SmMn6Sn4Ge2 (P6/mmm)

The starting structure is Materials Project mp-1208950.

VASP relaxed the atoms and the lattice in PBE, with PBE PAW potentials (Mn_pv, Ge_d, Sn_d, Sm_3), a 520 eV cutoff, Gaussian smearing of 0.1 eV and 6×6×3 k-points along the computed cell's own vectors. The spins are collinear and spin–orbit coupling is left out, so no moment has an orbital part. An atom's moment is the part within a sphere round it, so the atoms' moments needn't add up to the cell's. In a test, such moments on V to Ni lay typically 0.2 to 0.4 μB from measured ordered moments. In a test, a search of spin orders like the one below ended with antiparallel spins for three in four known antiferromagnets, and with parallel ones for seven in eight ferromagnets.

Computing times, on virtual CPUs of a shared Intel Xeon server
Method | k-points | Work | Runs | Total CPU time
PBE (VASP) | 6×6×3 | 1 cell of 13 atoms, relaxed | 5 | 3.2 h
A total includes any relaxation, mostly from another method's geometry, and further runs for band edges, spin states, other properties or references, whose cells and meshes can differ.

The 4f electrons of Sm are frozen in the core, as in Sm³⁺, so no computed moment includes theirs. By Hund's rules the free ion has 0.71 μB, from spin and orbit together, and a crystal's field can lower that. The PBE formation energy is against the pure elements, each relaxed by the same method, and has no fitted corrections. In a test on known compounds, such values lay typically 0.05 eV per atom from measured enthalpies, and over 0.18 in one case of ten. It doesn't show whether the crystal is stable against other compounds.

The crystal is hexagonal, P6/mmm (No. 191), with a = 5.364 Å, c = 8.751 Å. These and the sites are of the conventional cell, and the computed one has 13 atoms.

Element | Site | Position | Spin moment in PBE, without the 4f electrons of Sm (μB)
Mn | 6i | 0, 1/2, 0.2336 | 2.29
Ge | 2c | 1/3, 2/3, 0 | −0.13
Sn | 2d | 1/3, 2/3, 1/2 | −0.12
Sn | 2e | 0, 0, 0.3358 | −0.13
Sm | 1a | 0, 0, 0 | −0.22

Net spin moment of the 13-atom cell, without the 4f electrons of Sm: PBE gives 12.72 μB
Formation energy: PBE gives −0.196 eV/atom
Volume: PBE gives 16.77 Å³ per atom

In PBE the state given has parallel spins, and no gap or one of under 0.1 eV. Its spins started with sizes of 4 μB on Mn. The crystal was first relaxed from a start with parallel spins, and two other patterns of signs were then tried at that geometry. The first state is the one given. The nearest other had antiparallel spins that cancel, and lay 20 meV per atom of Mn above it. An order that wasn't tried may lie lower. The relaxation kept the symmetry of the atoms and their starting spins. Any distortions of under 0.02 Å were then averaged out.